Relaxed structures: TlHfS2Cl

Films of TlHfS2Cl were cut with (001), (010), (100) or (110) faces. Each has the bulk's composition, and bare surfaces. Indices refer to the conventional cell of the ordered crystal (P21/m). The in-plane lattice was held at the bulk's, and all atoms relaxed.

TlHfS2Cl (P21/m), relaxed in PBEsol:
{"group": "P2_1/m", "cell": {"a": 8.298, "b": 3.648, "c": 8.725, "beta": 105.18}, "sites": [["Cl", "2e", 0.2319, 0.25, 0.5682], ["Hf", "2e", 0.3256, 0.25, 0.855], ["S", "2e", 0.1329, 0.75, 0.8883], ["S", "2e", 0.4585, 0.25, 0.1561], ["Tl", "2e", 0.1821, 0.75, 0.2546]]}

The (001) surface of TlHfS2Cl (P21/m), 8.4 Å film, relaxed in HSE06:
10
Lattice="8.498 0 0 0 3.7082 0 0 0 20.2721" pbc="T T F"
Cl 0.43 0.927 6.543
Tl 5.301 0.927 8.054
S 2.563 2.781 8.798
Hf 0.775 0.927 8.876
S 7.577 2.781 9.313
S 4.742 0.927 10.959
Hf 3.046 2.781 11.396
S 1.258 0.927 11.474
Tl 7.018 2.781 12.219
Cl 3.391 2.781 13.729

The (001) surface of TlHfS2Cl (P21/m), 8.4 Å film, relaxed in PBEsol:
10
Lattice="8.2968 0 0 0 3.6485 0 0 0 20.2721" pbc="T T F"
Cl 0.354 0.912 6.571
Tl 5.182 0.912 8.066
S 2.537 2.736 8.792
Hf 0.75 0.912 8.887
S 7.352 2.736 9.339
S 4.676 0.912 10.933
Hf 2.98 2.736 11.386
S 1.194 0.912 11.48
Tl 6.845 2.736 12.206
Cl 3.376 2.736 13.701

The (001) surface of TlHfS2Cl (P21/m), 8.4 Å film, relaxed in r2SCAN:
10
Lattice="8.4245 0 0 0 3.6985 0 0 0 20.2721" pbc="T T F"
Cl 0.374 0.925 6.552
Tl 5.258 0.925 8.035
S 2.543 2.774 8.789
Hf 0.755 0.925 8.881
S 7.488 2.774 9.329
S 4.724 0.925 10.943
Hf 3.033 2.774 11.391
S 1.245 0.925 11.483
Tl 6.954 2.774 12.238
Cl 3.414 2.774 13.72

The (010) surface of TlHfS2Cl (P21/m), 12.8 Å film, relaxed in HSE06:
35
Lattice="8.908 0.0864 0 -2.1378 8.2251 0 0 0 23.9427" pbc="T T F"
Cl 6.014 2.177 4.769
Tl 5.25 6.882 6.019
S 0.329 3.726 6.404
S -0.96 7.17 6.486
Hf 7.142 2.874 6.713
Tl 1.722 1.388 8.046
Hf -0.242 5.623 8.141
Cl 2.098 6.217 8.132
S 6.229 4.522 8.189
S 7.438 1.14 8.314
Cl 4.452 2.165 10.037
S 0.184 3.744 10.107
Tl 4.706 6.738 10.072
S -0.991 6.998 10.122
Hf 6.802 2.782 10.197
S 7.392 1.172 11.971
Tl 1.726 1.485 11.971
S 6.226 4.512 11.971
Hf -0.268 5.478 11.971
Cl 2.062 6.16 11.971
Hf 6.802 2.782 13.746
S 0.184 3.744 13.835
S -0.991 6.998 13.82
Cl 4.452 2.165 13.906
Tl 4.706 6.738 13.871
S 7.438 1.14 15.628
S 6.229 4.522 15.754
Hf -0.242 5.623 15.802
Cl 2.098 6.217 15.811
Tl 1.722 1.388 15.897
Hf 7.142 2.874 17.229
S 0.329 3.726 17.539
S -0.96 7.17 17.457
Tl 5.25 6.882 17.924
Cl 6.014 2.177 19.173

The (010) surface of TlHfS2Cl (P21/m), 12.8 Å film, relaxed in PBEsol:
35
Lattice="8.7229 -0.0001 0 -2.171 8.0077 0 0 0 23.9427" pbc="T T F"
Cl 5.942 1.812 4.863
Tl 4.973 6.66 6.239
S 0.327 3.64 6.481
S -1.019 7.04 6.541
Hf 6.97 2.68 6.779
Tl 1.658 1.401 8.166
S 6.018 4.313 8.242
Hf -0.295 5.511 8.19
Cl 2.028 6.143 8.198
S 7.322 0.975 8.386
Cl 4.323 1.913 10.087
S 0.194 3.661 10.137
Tl 4.533 6.459 10.125
S -1.085 6.876 10.144
Hf 6.639 2.616 10.225
S 7.269 1.005 11.971
Tl 1.677 1.447 11.971
S 6.014 4.324 11.971
Hf -0.312 5.369 11.971
Cl 1.96 6.193 11.971
Hf 6.639 2.616 13.718
S 0.194 3.661 13.805
Tl 4.533 6.459 13.818
S -1.085 6.876 13.799
Cl 4.323 1.913 13.856
S 7.322 0.975 15.556
S 6.018 4.313 15.701
Cl 2.028 6.143 15.745
Tl 1.658 1.401 15.777
Hf -0.295 5.511 15.752
Hf 6.97 2.68 17.163
S -1.019 7.04 17.402
S 0.327 3.64 17.461
Tl 4.973 6.66 17.704
Cl 5.942 1.812 19.08

The (010) surface of TlHfS2Cl (P21/m), 12.8 Å film, relaxed in r2SCAN:
35
Lattice="8.8655 -0.007 0 -2.2129 8.1287 0 0 0 23.9427" pbc="T T F"
Cl 5.991 1.926 4.802
Tl 5.071 6.723 6.112
S 0.293 3.712 6.407
S -1.059 7.128 6.488
Hf 7.087 2.72 6.724
Tl 1.733 1.423 8.078
Hf -0.314 5.6 8.136
Cl 2.018 6.25 8.145
S 6.134 4.35 8.196
S 7.428 1.001 8.329
Cl 4.431 1.921 10.066
S 0.166 3.728 10.113
Tl 4.577 6.545 10.089
S -1.075 6.96 10.123
Hf 6.764 2.632 10.204
S 7.387 1.032 11.971
Tl 1.753 1.471 11.971
S 6.14 4.347 11.971
Hf -0.333 5.45 11.971
Cl 1.976 6.222 11.971
Hf 6.764 2.632 13.739
S 0.166 3.728 13.83
S -1.075 6.96 13.82
Cl 4.431 1.921 13.877
Tl 4.577 6.545 13.854
S 7.428 1.001 15.614
S 6.134 4.35 15.747
Hf -0.314 5.6 15.807
Cl 2.018 6.25 15.798
Tl 1.733 1.423 15.865
Hf 7.087 2.72 17.219
S 0.293 3.712 17.536
S -1.059 7.128 17.454
Tl 5.071 6.723 17.831
Cl 5.991 1.926 19.141

The (100) surface of TlHfS2Cl (P21/m), 16.0 Å film, relaxed in HSE06:
20
Lattice="3.7082 0 0 0 8.9081 0 0 0 26.8863" pbc="T T F"
S 2.781 7.454 6.358
Tl 2.781 1.578 6.94
Cl 0.927 4.404 7.339
Hf 0.927 6.778 7.849
S 0.927 0.243 8.958
S 2.781 6.321 9.676
Hf 2.781 8.644 10.745
Cl 2.781 2.107 11.297
Tl 0.927 4.834 11.86
S 0.927 8.025 12.29
S 2.781 5.358 14.596
Tl 2.781 8.548 15.026
Cl 0.927 2.367 15.589
Hf 0.927 4.739 16.141
S 0.927 7.061 17.21
S 2.781 4.231 17.929
Hf 2.781 6.604 19.037
Cl 2.781 0.07 19.548
Tl 0.927 2.896 19.946
S 0.927 5.928 20.528

The (100) surface of TlHfS2Cl (P21/m), 16.0 Å film, relaxed in PBEsol:
20
Lattice="3.6485 0 0 0 8.7229 0 0 0 26.8863" pbc="T T F"
S 2.736 7.278 6.478
Tl 2.736 1.556 7.094
Cl 0.912 4.231 7.447
Hf 0.912 6.602 7.976
S 0.912 0.242 9.068
S 2.736 6.109 9.787
Hf 2.736 8.421 10.838
Cl 2.736 2.044 11.463
Tl 0.912 4.671 11.923
S 0.912 7.785 12.385
S 2.736 5.319 14.501
Tl 2.736 8.433 14.964
Cl 0.912 2.337 15.423
Hf 0.912 4.683 16.048
S 0.912 6.995 17.099
S 2.736 4.139 17.819
Hf 2.736 6.502 18.911
Cl 2.736 0.15 19.439
Tl 0.912 2.825 19.792
S 0.912 5.826 20.409

The (100) surface of TlHfS2Cl (P21/m), 16.0 Å film, relaxed in r2SCAN:
20
Lattice="3.6985 0 0 0 8.8655 0 0 0 26.8863" pbc="T T F"
S 2.774 7.351 6.402
Tl 2.774 1.583 6.988
Cl 0.925 4.306 7.453
Hf 0.925 6.708 7.902
S 0.925 0.229 8.986
S 2.774 6.265 9.735
Hf 2.774 8.59 10.782
Cl 2.774 2.108 11.333
Tl 0.925 4.754 11.883
S 0.925 7.988 12.331
S 2.774 5.33 14.556
Tl 2.774 8.564 15.003
Cl 0.925 2.345 15.553
Hf 0.925 4.728 16.104
S 0.925 7.053 17.151
S 2.774 4.223 17.9
Hf 2.774 6.61 18.984
Cl 2.774 0.147 19.433
Tl 0.925 2.87 19.898
S 0.925 5.967 20.484
